Relaxed structures: CdZn6Se3Te4

In CdZn6Se3Te4, one Te atom in 12 (site 2 of 4) was replaced by S or Bi. All runs used one cell of 42 atoms, in which the atoms and the lattice relaxed.

CdZn6Se3Te4 (Cm), relaxed in r2SCAN:
{"group": "Cm", "cell": {"a": 7.324, "b": 4.228, "c": 24.414, "beta": 95.73}, "sites": [["Cd", "2a", 0.0679, 0, 0.2038], ["Se", "2a", 0.1062, 0.5, 0.8185], ["Se", "2a", 0.3163, 0, 0.9489], ["Se", "2a", 0.396, 0.5, 0.6881], ["Te", "2a", 0.0295, 0, 0.0887], ["Te", "2a", 0.1833, 0, 0.5499], ["Te", "2a", 0.2521, 0.5, 0.2564], ["Te", "2a", 0.4677, 0, 0.4029], ["Zn", "2a", 0.0038, 0.5, 0.5113], ["Zn", "2a", 0.1398, 0.5, 0.9195], ["Zn", "2a", 0.2195, 0, 0.6586], ["Zn", "2a", 0.2881, 0.5, 0.3644], ["Zn", "2a", 0.3499, 0, 0.0498], ["Zn", "2a", 0.4297, 0.5, 0.7892]]}

CdZn6Se3Te4 (Cm), relaxed in PBEsol:
{"group": "Cm", "cell": {"a": 7.27, "b": 4.197, "c": 24.229, "beta": 95.74}, "sites": [["Cd", "2a", 0.0679, 0, 0.2038], ["Se", "2a", 0.1061, 0.5, 0.8184], ["Se", "2a", 0.3163, 0, 0.949], ["Se", "2a", 0.396, 0.5, 0.6879], ["Te", "2a", 0.0297, 0, 0.089], ["Te", "2a", 0.1833, 0, 0.5498], ["Te", "2a", 0.252, 0.5, 0.2562], ["Te", "2a", 0.4676, 0, 0.4028], ["Zn", "2a", 0.0037, 0.5, 0.5111], ["Zn", "2a", 0.1399, 0.5, 0.9198], ["Zn", "2a", 0.2195, 0, 0.6586], ["Zn", "2a", 0.2881, 0.5, 0.3642], ["Zn", "2a", 0.35, 0, 0.0501], ["Zn", "2a", 0.4297, 0.5, 0.7893]]}

CdZn6Se3Te4 (Cm), relaxed in r2SCAN+D3(BJ):
{"group": "Cm", "cell": {"a": 7.278, "b": 4.202, "c": 24.281, "beta": 95.72}, "sites": [["Cd", "2a", 0.0679, 0, 0.2036], ["Se", "2a", 0.1061, 0.5, 0.8184], ["Se", "2a", 0.3163, 0, 0.9487], ["Se", "2a", 0.396, 0.5, 0.6881], ["Te", "2a", 0.0294, 0, 0.0886], ["Te", "2a", 0.1834, 0, 0.5501], ["Te", "2a", 0.2522, 0.5, 0.2565], ["Te", "2a", 0.4677, 0, 0.4031], ["Zn", "2a", 0.0038, 0.5, 0.5113], ["Zn", "2a", 0.1399, 0.5, 0.9195], ["Zn", "2a", 0.2196, 0, 0.6588], ["Zn", "2a", 0.2882, 0.5, 0.3645], ["Zn", "2a", 0.3498, 0, 0.0496], ["Zn", "2a", 0.4298, 0.5, 0.7893]]}

S substituting for Te (site 2 of 4) in CdZn6Se3Te4 (Cm), 1 in 12, relaxed in r2SCAN:
42
Lattice="-6.313 -3.6447 0 -6.3132 3.6449 0 2.1043 -1.2149 -24.1076" pbc="T T T"
Se -8.417 0.006 -22.925
Se -4.213 -0.003 -22.925
Se 0.004 -0.003 -22.925
Zn -4.209 -2.43 -22.201
Zn -6.312 1.215 -22.201
Zn -2.105 1.215 -22.211
Se -2.105 1.215 -19.753
Se -4.209 -2.43 -19.746
Se -6.313 1.216 -19.746
Zn -6.314 -1.215 -19.031
Zn -2.104 -1.214 -19.031
Zn -4.208 2.43 -19.025
Se -6.314 -1.215 -16.575
Se -2.105 -1.214 -16.575
Se -4.209 2.43 -16.567
Zn -8.415 0.002 -15.849
Zn -4.209 -0.003 -15.849
Zn -0.003 0.002 -15.849
Te -8.406 0.007 -13.208
Te -4.209 -0.014 -13.207
Te -0.012 0.007 -13.207
Zn -4.209 -2.451 -12.257
Zn -6.295 1.226 -12.257
Zn -2.123 1.226 -12.257
Te -4.209 -2.471 -9.627
Te -6.278 1.236 -9.627
Te -2.14 1.236 -9.627
Zn -6.313 -1.215 -8.758
Zn -2.104 -1.215 -8.758
Zn -4.209 2.43 -8.522
S -4.209 2.43 -6.18
Te -6.313 -1.215 -6.146
Te -2.104 -1.215 -6.146
Cd -8.577 -0.093 -5.033
Cd 0.161 -0.093 -5.032
Cd -4.208 0.185 -5.032
Te -8.429 -0.006 -2.225
Te -4.209 0.013 -2.225
Te 0.011 -0.007 -2.224
Zn -4.208 -2.429 -1.267
Zn -6.314 1.214 -1.267
Zn -2.104 1.215 -1.267

S substituting for Te (site 2 of 4) in CdZn6Se3Te4 (Cm), 1 in 12, relaxed in PBEsol:
42
Lattice="-6.2673 -3.6181 0 -6.2676 3.6186 -0.0001 2.089 -1.2061 -23.9286" pbc="T T T"
Se -8.356 0.006 -22.759
Se -4.183 -0.003 -22.759
Se 0.005 -0.003 -22.759
Zn -2.09 1.206 -22.054
Zn -4.178 -2.413 -22.042
Zn -6.267 1.207 -22.042
Se -4.179 -2.413 -19.599
Se -6.267 1.207 -19.599
Se -2.09 1.207 -19.607
Zn -6.269 -1.206 -18.892
Zn -2.089 -1.205 -18.892
Zn -4.178 2.412 -18.885
Se -6.269 -1.206 -16.448
Se -2.09 -1.205 -16.448
Se -4.179 2.413 -16.439
Zn -8.355 0.003 -15.731
Zn -4.179 -0.003 -15.731
Zn -0.003 0.002 -15.73
Te -8.344 0.009 -13.106
Te -4.179 -0.015 -13.106
Te -0.014 0.008 -13.106
Zn -4.179 -2.435 -12.161
Zn -6.248 1.218 -12.161
Zn -2.11 1.218 -12.162
Te -4.179 -2.456 -9.551
Te -6.23 1.229 -9.551
Te -2.128 1.229 -9.552
Zn -6.268 -1.206 -8.691
Zn -2.089 -1.206 -8.691
Zn -4.179 2.413 -8.446
Te -6.267 -1.206 -6.097
Te -2.089 -1.206 -6.097
S -4.178 2.412 -6.123
Cd -8.514 -0.091 -4.996
Cd 0.159 -0.092 -4.995
Cd -4.178 0.182 -4.996
Te -8.367 -0.006 -2.217
Te -4.178 0.013 -2.217
Te 0.012 -0.007 -2.217
Zn -4.177 -2.411 -1.264
Zn -6.268 1.205 -1.264
Zn -2.087 1.205 -1.264

S substituting for Te (site 2 of 4) in CdZn6Se3Te4 (Cm), 1 in 12, relaxed in r2SCAN+D3(BJ):
42
Lattice="-6.2742 -3.6222 0 -6.2744 3.6225 0 2.0914 -1.2074 -23.9756" pbc="T T T"
Se -8.365 0.006 -22.795
Se -4.188 -0.003 -22.795
Se 0.004 -0.002 -22.795
Zn -4.183 -2.416 -22.079
Zn -6.274 1.208 -22.079
Zn -2.092 1.208 -22.09
Se -4.183 -2.416 -19.635
Se -6.274 1.208 -19.635
Se -2.092 1.208 -19.643
Zn -6.275 -1.208 -18.929
Zn -2.091 -1.206 -18.929
Zn -4.182 2.414 -18.923
Se -6.275 -1.207 -16.485
Se -2.092 -1.207 -16.485
Se -4.183 2.415 -16.476
Zn -8.363 0.002 -15.766
Zn -4.183 -0.003 -15.766
Zn -0.003 0.001 -15.766
Te -8.354 0.007 -13.139
Te -4.183 -0.014 -13.139
Te -0.012 0.007 -13.139
Zn -4.183 -2.436 -12.191
Zn -6.256 1.218 -12.191
Zn -2.11 1.218 -12.192
Te -4.183 -2.456 -9.578
Te -6.238 1.229 -9.578
Te -2.128 1.229 -9.578
Zn -6.274 -1.207 -8.711
Zn -2.092 -1.207 -8.711
Zn -4.183 2.415 -8.477
S -4.183 2.415 -6.15
Te -6.274 -1.208 -6.113
Te -2.091 -1.207 -6.113
Cd -8.527 -0.093 -5
Cd 0.161 -0.093 -4.999
Cd -4.183 0.186 -5
Te -8.377 -0.006 -2.211
Te -4.183 0.013 -2.211
Te 0.011 -0.006 -2.211
Zn -4.183 -2.414 -1.255
Zn -6.275 1.207 -1.256
Zn -2.091 1.207 -1.256

Bi substituting for Te (site 2 of 4) in CdZn6Se3Te4 (Cm), 1 in 12, spin-polarized, relaxed in r2SCAN:
42
Lattice="-6.32 -3.6508 0.0003 -6.3184 3.6479 0.0006 2.1079 -1.217 -24.4758" pbc="T T T"
Se -8.423 -0.005 -23.2
Se -4.209 -0.001 -23.2
Se 0 0 -23.203
Zn -4.212 -2.435 -22.484
Zn -6.317 1.214 -22.484
Zn -2.104 1.214 -22.479
Se -4.212 -2.434 -20.028
Se -6.318 1.214 -20.027
Se -2.104 1.215 -20.023
Zn -6.317 -1.218 -19.308
Zn -2.105 -1.218 -19.308
Zn -4.211 2.431 -19.312
Se -6.318 -1.219 -16.851
Se -2.105 -1.218 -16.851
Se -4.211 2.431 -16.856
Zn -8.426 -0.004 -16.131
Zn -4.212 0 -16.132
Zn 0.003 -0.002 -16.132
Te -8.433 -0.007 -13.49
Te -4.212 0.008 -13.49
Te 0.01 -0.006 -13.489
Zn -4.212 -2.419 -12.542
Zn -6.331 1.207 -12.542
Zn -2.093 1.208 -12.543
Te -4.211 -2.414 -9.91
Te -6.335 1.203 -9.909
Te -2.088 1.206 -9.912
Zn -4.212 2.432 -9.028
Zn -6.319 -1.22 -8.925
Zn -2.105 -1.217 -8.925
Bi -4.21 2.431 -6.375
Te -6.326 -1.229 -6.269
Te -2.1 -1.206 -6.269
Cd -8.474 -0.017 -4.935
Cd -4.224 0.048 -4.936
Cd 0.05 -0.029 -4.918
Te -8.415 0.004 -2.134
Te -4.213 -0.013 -2.134
Te -0.008 0.005 -2.123
Zn -4.21 -2.442 -1.174
Zn -6.31 1.217 -1.174
Zn -2.117 1.222 -1.177

Bi substituting for Te (site 2 of 4) in CdZn6Se3Te4 (Cm), 1 in 12, spin-polarized, relaxed in PBEsol:
42
Lattice="-6.2714 -3.6205 0 -6.2716 3.6209 0 2.0906 -1.207 -24.305" pbc="T T T"
Se -8.362 -0.003 -23.042
Se -4.179 0.002 -23.042
Se -0.001 0.001 -23.042
Zn -4.181 -2.413 -22.333
Zn -6.272 1.207 -22.333
Zn -2.09 1.206 -22.326
Se -4.181 -2.413 -19.888
Se -6.272 1.207 -19.888
Se -2.09 1.207 -19.883
Zn -6.271 -1.206 -19.174
Zn -2.09 -1.208 -19.174
Zn -4.182 2.414 -19.18
Se -6.272 -1.206 -16.729
Se -2.091 -1.207 -16.729
Se -4.182 2.414 -16.736
Zn -8.364 -0.001 -16.019
Zn -4.181 0.003 -16.019
Zn 0.002 -0.001 -16.019
Te -8.373 -0.006 -13.394
Te -4.181 0.012 -13.394
Te 0.01 -0.006 -13.395
Zn -4.181 -2.396 -12.452
Zn -6.287 1.199 -12.452
Zn -2.076 1.198 -12.452
Te -4.181 -2.389 -9.84
Te -6.293 1.195 -9.84
Te -2.07 1.195 -9.839
Zn -4.181 2.414 -8.979
Zn -6.271 -1.207 -8.851
Zn -2.091 -1.207 -8.851
Bi -4.18 2.414 -6.34
Te -6.271 -1.207 -6.218
Te -2.09 -1.207 -6.218
Cd -8.407 -0.026 -4.892
Cd 0.046 -0.027 -4.892
Cd -4.18 0.052 -4.892
Te -8.352 0.006 -2.123
Te -4.181 -0.012 -2.123
Te -0.01 0.006 -2.124
Zn -4.181 -2.425 -1.171
Zn -6.262 1.212 -1.171
Zn -2.099 1.212 -1.172

Bi substituting for Te (site 2 of 4) in CdZn6Se3Te4 (Cm), 1 in 12, spin-polarized, relaxed in r2SCAN+D3(BJ):
42
Lattice="-6.2799 -3.6281 0.0003 -6.2778 3.6245 0.0007 2.0945 -1.2093 -24.3445" pbc="T T T"
Se -8.369 -0.006 -23.071
Se -4.181 -0.002 -23.071
Se 0 0 -23.074
Zn -4.184 -2.42 -22.364
Zn -6.276 1.206 -22.363
Zn -2.089 1.206 -22.358
Se -4.185 -2.419 -19.918
Se -6.277 1.206 -19.918
Se -2.09 1.207 -19.914
Zn -6.277 -1.211 -19.206
Zn -2.092 -1.211 -19.206
Zn -4.184 2.416 -19.21
Se -6.278 -1.211 -16.76
Se -2.092 -1.21 -16.76
Se -4.184 2.416 -16.766
Zn -8.373 -0.004 -16.048
Zn -4.185 0 -16.048
Zn 0.003 -0.002 -16.048
Te -8.38 -0.008 -13.421
Te -4.185 0.009 -13.422
Te 0.01 -0.006 -13.421
Zn -4.186 -2.403 -12.475
Zn -6.292 1.199 -12.475
Zn -2.079 1.2 -12.477
Te -4.185 -2.396 -9.86
Te -6.297 1.194 -9.859
Te -2.073 1.197 -9.861
Zn -4.185 2.416 -8.991
Zn -6.279 -1.212 -8.872
Zn -2.092 -1.209 -8.873
Bi -4.182 2.414 -6.353
Te -6.287 -1.223 -6.235
Te -2.086 -1.196 -6.235
Cd -8.424 -0.018 -4.904
Cd 0.056 -0.032 -4.886
Cd -4.199 0.052 -4.905
Te -8.36 0.003 -2.121
Te -4.185 -0.014 -2.122
Te -0.008 0.004 -2.11
Zn -4.183 -2.429 -1.164
Zn -6.268 1.208 -1.163
Zn -2.104 1.215 -1.167
